Relaxed structures: ZnSiN2

Hydrostatic pressure was applied to ZnSiN2. The atoms and the lattice relaxed at each pressure.

ZnSiN2 (P-6m2), unstable to distortion according to a learned potential, relaxed in PBE+D4 (VASP):
{"group": "P-6m2", "cell": {"a": 3.136, "c": 5.394}, "sites": [["N", "1d", "1/3", "2/3", 0.5], ["N", "1e", "2/3", "1/3", 0], ["Si", "1a", 0, 0, 0], ["Zn", "1b", 0, 0, 0.5]]}

ZnSiN2 (P-6m2), at 3 GPa, relaxed in r2SCAN+D3(BJ) (VASP):
{"group": "P-6m2", "cell": {"a": 3.109, "c": 5.309}, "sites": [["N", "1d", "1/3", "2/3", 0.5], ["N", "1e", "2/3", "1/3", 0], ["Si", "1a", 0, 0, 0], ["Zn", "1b", 0, 0, 0.5]]}

ZnSiN2 (P-6m2), at 3 GPa, relaxed in PBE+D4 (VASP):
{"group": "P-6m2", "cell": {"a": 3.122, "c": 5.296}, "sites": [["N", "1d", "1/3", "2/3", 0.5], ["N", "1e", "2/3", "1/3", 0], ["Si", "1a", 0, 0, 0], ["Zn", "1b", 0, 0, 0.5]]}

ZnSiN2 (P-6m2), at 6 GPa, relaxed in r2SCAN+D3(BJ) (VASP):
{"group": "P-6m2", "cell": {"a": 3.098, "c": 5.234}, "sites": [["N", "1d", "1/3", "2/3", 0.5], ["N", "1e", "2/3", "1/3", 0], ["Si", "1a", 0, 0, 0], ["Zn", "1b", 0, 0, 0.5]]}

ZnSiN2 (P-6m2), at 6 GPa, relaxed in PBE+D4 (VASP):
{"group": "P-6m2", "cell": {"a": 3.11, "c": 5.216}, "sites": [["N", "1d", "1/3", "2/3", 0.5], ["N", "1e", "2/3", "1/3", 0], ["Si", "1a", 0, 0, 0], ["Zn", "1b", 0, 0, 0.5]]}

ZnSiN2 (P-6m2), at 12 GPa, relaxed in r2SCAN+D3(BJ) (VASP):
{"group": "P-6m2", "cell": {"a": 3.078, "c": 5.108}, "sites": [["N", "1d", "1/3", "2/3", 0.5], ["N", "1e", "2/3", "1/3", 0], ["Si", "1a", 0, 0, 0], ["Zn", "1b", 0, 0, 0.5]]}

ZnSiN2 (P-6m2), at 12 GPa, relaxed in PBE+D3(BJ) (GPAW):
{"group": "P-6m2", "cell": {"a": 3.094, "c": 5.084}, "sites": [["N", "1d", "1/3", "2/3", 0.5], ["N", "1e", "2/3", "1/3", 0], ["Si", "1a", 0, 0, 0], ["Zn", "1b", 0, 0, 0.5]]}

ZnSiN2 (P-6m2), at 12 GPa, relaxed in PBE+D4 (VASP):
{"group": "P-6m2", "cell": {"a": 3.089, "c": 5.091}, "sites": [["N", "1d", "1/3", "2/3", 0.5], ["N", "1e", "2/3", "1/3", 0], ["Si", "1a", 0, 0, 0], ["Zn", "1b", 0, 0, 0.5]]}
